Relaxed structures: Sc4RhCu2Ga

Films of Sc4RhCu2Ga with (10-10) faces were cut to different thicknesses. Each has the bulk's composition, and bare surfaces. Indices refer to the conventional cell of the ordered crystal (R-3m). On the cubic axes of the simpler crystal in which Ga and Rh aren't told apart, (10-10) is of the type {211}. The in-plane lattice was held at the bulk's, and all atoms relaxed.

Sc4RhCu2Ga (R-3m), relaxed in r2SCAN+D3(BJ):
{"group": "R-3m", "cell": {"a": 4.574, "c": 22.466}, "sites": [["Cu", "6c", 0, 0, 0.247], ["Ga", "3b", 0, 0, 0.5], ["Rh", "3a", 0, 0, 0], ["Sc", "6c", 0, 0, 0.1214], ["Sc", "6c", 0, 0, 0.3722]]}

The (10-10) surface of Sc4RhCu2Ga (R-3m), 4.0 Å film, relaxed in r2SCAN:
24
Lattice="22.618 0 0 0 4.606 0 0 0 15.6372" pbc="T T F"
Sc 21.618 2.303 6.252
Sc 15.75 2.303 6.421
Sc 4.814 2.303 6.534
Sc 10.097 2.303 6.628
Ga 18.818 2.303 6.609
Cu 2.045 2.303 6.65
Cu 13.152 2.303 6.99
Rh 7.542 2.303 7.178
Cu 20.495 0 7.38
Sc 0.867 0 7.648
Ga 3.77 0 7.819
Sc 12.369 0 7.791
Rh 15.079 0 7.819
Sc 17.788 0 7.847
Sc 6.672 0 7.989
Cu 9.662 0 8.257
Rh 22.615 2.303 8.459
Cu 17.005 2.303 8.647
Cu 5.494 2.303 8.987
Ga 11.339 2.303 9.028
Sc 20.061 2.303 9.009
Sc 2.725 2.303 9.103
Sc 14.407 2.303 9.216
Sc 8.54 2.303 9.385

The (10-10) surface of Sc4RhCu2Ga (R-3m), 4.0 Å film, relaxed in PBEsol:
24
Lattice="22.4237 0 0 0 4.5677 0 0 0 15.6372" pbc="T T F"
Sc 21.46 2.284 6.27
Sc 15.624 2.284 6.423
Sc 4.771 2.284 6.516
Sc 10.009 2.284 6.639
Ga 18.67 2.284 6.606
Cu 2.041 2.284 6.684
Cu 13.045 2.284 6.992
Rh 7.479 2.284 7.152
Cu 20.331 0 7.378
Sc 0.866 0 7.669
Ga 3.737 0 7.819
Sc 12.261 0 7.804
Rh 14.949 0 7.819
Sc 17.637 0 7.833
Sc 6.609 0 7.969
Cu 9.568 0 8.259
Rh 22.419 2.284 8.486
Cu 16.853 2.284 8.645
Cu 5.434 2.284 8.954
Ga 11.228 2.284 9.031
Sc 19.889 2.284 8.998
Sc 2.704 2.284 9.121
Sc 14.274 2.284 9.214
Sc 8.438 2.284 9.367

The (10-10) surface of Sc4RhCu2Ga (R-3m), 4.0 Å film, relaxed in r2SCAN+D3(BJ):
24
Lattice="22.4665 0 0 0 4.5745 0 0 0 15.6372" pbc="T T F"
Sc 21.492 2.287 6.238
Sc 15.653 2.287 6.414
Sc 4.789 2.287 6.513
Sc 10.042 2.287 6.629
Ga 18.704 2.287 6.589
Cu 2.042 2.287 6.656
Cu 13.061 2.287 6.979
Rh 7.495 2.287 7.164
Cu 20.363 0 7.356
Sc 0.863 0 7.648
Ga 3.744 0 7.819
Sc 12.279 0 7.797
Rh 14.978 0 7.819
Sc 17.676 0 7.841
Sc 6.626 0 7.99
Cu 9.592 0 8.282
Rh 22.46 2.287 8.473
Cu 16.895 2.287 8.658
Cu 5.447 2.287 8.981
Ga 11.251 2.287 9.048
Sc 19.914 2.287 9.008
Sc 2.7 2.287 9.124
Sc 14.302 2.287 9.223
Sc 8.463 2.287 9.399

The (10-10) surface of Sc4RhCu2Ga (R-3m), 5.3 Å film, relaxed in r2SCAN:
32
Lattice="22.618 0 0 0 4.606 0 0 0 16.9558" pbc="T T F"
Sc 4.85 2.303 6.395
Sc 21.477 2.303 6.509
Sc 10.197 2.303 6.648
Ga 18.701 2.303 6.582
Cu 2.033 2.303 6.73
Sc 15.757 2.303 6.661
Rh 7.52 2.303 6.809
Cu 13.044 2.303 6.902
Sc 0.947 0 7.64
Ga 3.815 0 7.559
Sc 6.755 0 7.668
Sc 17.84 0 7.723
Sc 12.273 0 7.803
Cu 20.726 0 7.902
Cu 9.547 0 8.004
Rh 15.163 0 8.134
Rh 22.534 2.303 8.822
Cu 5.531 2.303 8.952
Cu 16.971 2.303 9.054
Sc 2.806 2.303 9.153
Sc 19.857 2.303 9.233
Sc 8.324 2.303 9.288
Sc 14.132 2.303 9.316
Ga 11.264 2.303 9.397
Cu 2.034 0 10.054
Rh 7.559 0 10.147
Cu 13.046 0 10.226
Sc 4.882 0 10.308
Sc 21.94 0 10.295
Sc 16.22 0 10.446
Ga 18.996 0 10.374
Sc 10.229 0 10.561

The (10-10) surface of Sc4RhCu2Ga (R-3m), 5.3 Å film, relaxed in PBEsol:
32
Lattice="22.4237 0 0 0 4.5677 0 0 0 16.9558" pbc="T T F"
Sc 4.815 2.284 6.389
Sc 21.331 2.284 6.518
Ga 18.567 2.284 6.602
Cu 2.029 2.284 6.744
Sc 10.095 2.284 6.656
Sc 15.628 2.284 6.673
Rh 7.464 2.284 6.82
Cu 12.938 2.284 6.913
Ga 3.788 0 7.574
Sc 0.942 0 7.651
Sc 6.69 0 7.671
Sc 17.669 0 7.733
Sc 12.157 0 7.805
Cu 20.53 0 7.888
Cu 9.459 0 8.027
Rh 15.02 0 8.126
Rh 22.353 2.284 8.83
Cu 5.49 2.284 8.929
Cu 16.843 2.284 9.068
Sc 2.792 2.284 9.15
Sc 19.704 2.284 9.223
Sc 8.259 2.284 9.285
Sc 14.007 2.284 9.305
Ga 11.161 2.284 9.382
Cu 2.011 0 10.043
Rh 7.485 0 10.136
Cu 12.92 0 10.212
Sc 4.854 0 10.3
Sc 21.745 0 10.282
Sc 16.042 0 10.438
Ga 18.805 0 10.354
Sc 10.134 0 10.566

The (10-10) surface of Sc4RhCu2Ga (R-3m), 5.3 Å film, relaxed in r2SCAN+D3(BJ):
32
Lattice="22.4665 0 0 0 4.5745 0 0 0 16.9558" pbc="T T F"
Sc 4.813 2.287 6.361
Sc 21.349 2.287 6.497
Sc 10.123 2.287 6.64
Sc 15.65 2.287 6.649
Ga 18.586 2.287 6.569
Cu 2.02 2.287 6.718
Rh 7.466 2.287 6.793
Cu 12.957 2.287 6.898
Sc 0.944 0 7.639
Ga 3.801 0 7.566
Sc 6.71 0 7.665
Sc 17.722 0 7.727
Sc 12.192 0 7.806
Cu 20.593 0 7.898
Cu 9.493 0 8.033
Rh 15.055 0 8.125
Rh 22.389 2.287 8.831
Cu 5.485 2.287 8.923
Sc 2.786 2.287 9.15
Cu 16.852 2.287 9.058
Sc 19.722 2.287 9.229
Sc 8.268 2.287 9.291
Sc 14.034 2.287 9.317
Ga 11.176 2.287 9.39
Cu 2.02 0 10.058
Rh 7.512 0 10.163
Cu 12.958 0 10.238
Sc 4.854 0 10.316
Sc 21.794 0 10.307
Ga 18.859 0 10.387
Sc 16.095 0 10.459
Sc 10.164 0 10.595

The (10-10) surface of Sc4RhCu2Ga (R-3m), 6.6 Å film, relaxed in r2SCAN:
40
Lattice="22.618 0 0 0 4.606 0 0 0 18.2745" pbc="T T F"
Sc 4.877 2.303 6.491
Sc 10.175 2.303 6.548
Sc 15.861 2.303 6.46
Ga 18.813 2.303 6.585
Sc 21.662 2.303 6.618
Cu 13.089 2.303 6.678
Cu 1.971 2.303 6.757
Rh 7.492 2.303 6.872
Ga 3.744 0 7.514
Sc 12.312 0 7.66
Cu 20.566 0 7.66
Sc 6.688 0 7.811
Rh 15.118 0 7.813
Sc 17.793 0 7.798
Sc 0.929 0 7.889
Cu 9.584 0 8.003
Cu 16.945 2.303 8.975
Rh 0 2.303 9.137
Sc 2.846 2.303 9.112
Ga 11.309 2.303 9.137
Sc 14.188 2.303 9.069
Sc 8.43 2.303 9.206
Sc 19.772 2.303 9.163
Cu 5.673 2.303 9.3
Cu 13.034 0 10.271
Sc 21.689 0 10.385
Sc 4.825 0 10.476
Rh 7.5 0 10.462
Sc 15.93 0 10.463
Cu 2.052 0 10.614
Sc 10.306 0 10.614
Ga 18.874 0 10.761
Rh 15.126 2.303 11.402
Cu 20.647 2.303 11.518
Cu 9.529 2.303 11.596
Sc 0.956 2.303 11.656
Ga 3.805 2.303 11.689
Sc 12.443 2.303 11.726
Sc 6.757 2.303 11.814
Sc 17.741 2.303 11.784

The (10-10) surface of Sc4RhCu2Ga (R-3m), 6.6 Å film, relaxed in PBEsol:
40
Lattice="22.4237 0 0 0 4.5677 0 0 0 18.2745" pbc="T T F"
Sc 4.826 2.284 6.504
Sc 15.722 2.284 6.482
Sc 10.08 2.284 6.567
Ga 18.654 2.284 6.59
Sc 21.498 2.284 6.634
Cu 12.971 2.284 6.699
Cu 1.963 2.284 6.782
Rh 7.423 2.284 6.891
Ga 3.723 0 7.565
Sc 12.195 0 7.681
Cu 20.381 0 7.669
Sc 6.625 0 7.821
Rh 14.981 0 7.823
Sc 17.63 0 7.795
Sc 0.923 0 7.903
Cu 9.489 0 8.016
Cu 16.811 2.284 9
Rh 0 2.284 9.137
Sc 2.815 2.284 9.128
Ga 11.212 2.284 9.137
Sc 14.061 2.284 9.069
Sc 19.609 2.284 9.146
Sc 8.362 2.284 9.206
Cu 5.612 2.284 9.275
Cu 12.935 0 10.259
Sc 21.5 0 10.372
Sc 4.794 0 10.48
Rh 7.442 0 10.452
Sc 15.799 0 10.453
Cu 2.043 0 10.605
Sc 10.228 0 10.594
Ga 18.701 0 10.709
Rh 15.001 2.284 11.383
Cu 20.46 2.284 11.493
Sc 0.926 2.284 11.641
Cu 9.452 2.284 11.576
Ga 3.77 2.284 11.685
Sc 12.344 2.284 11.708
Sc 6.702 2.284 11.792
Sc 17.598 2.284 11.771

The (10-10) surface of Sc4RhCu2Ga (R-3m), 6.6 Å film, relaxed in r2SCAN+D3(BJ):
40
Lattice="22.4665 0 0 0 4.5745 0 0 0 18.2745" pbc="T T F"
Sc 4.84 2.287 6.478
Sc 10.112 2.287 6.54
Sc 15.763 2.287 6.455
Ga 18.7 2.287 6.578
Sc 21.528 2.287 6.594
Cu 13.01 2.287 6.676
Cu 1.966 2.287 6.756
Rh 7.453 2.287 6.865
Ga 3.716 0 7.518
Cu 20.436 0 7.648
Sc 12.228 0 7.657
Sc 6.637 0 7.81
Rh 15.015 0 7.811
Sc 17.682 0 7.8
Sc 0.916 0 7.883
Cu 9.519 0 8.008
Cu 16.837 2.287 8.978
Rh 0 2.287 9.137
Sc 2.817 2.287 9.117
Ga 11.233 2.287 9.137
Sc 14.092 2.287 9.069
Sc 8.374 2.287 9.205
Sc 19.649 2.287 9.157
Cu 5.63 2.287 9.296
Cu 12.948 0 10.267
Sc 21.55 0 10.391
Sc 4.785 0 10.474
Rh 7.451 0 10.464
Sc 15.83 0 10.464
Cu 2.031 0 10.626
Sc 10.239 0 10.618
Ga 18.75 0 10.756
Rh 15.014 2.287 11.409
Cu 20.501 2.287 11.518
Cu 9.456 2.287 11.598
Sc 0.938 2.287 11.681
Ga 3.766 2.287 11.696
Sc 12.354 2.287 11.734
Sc 6.704 2.287 11.82
Sc 17.627 2.287 11.797
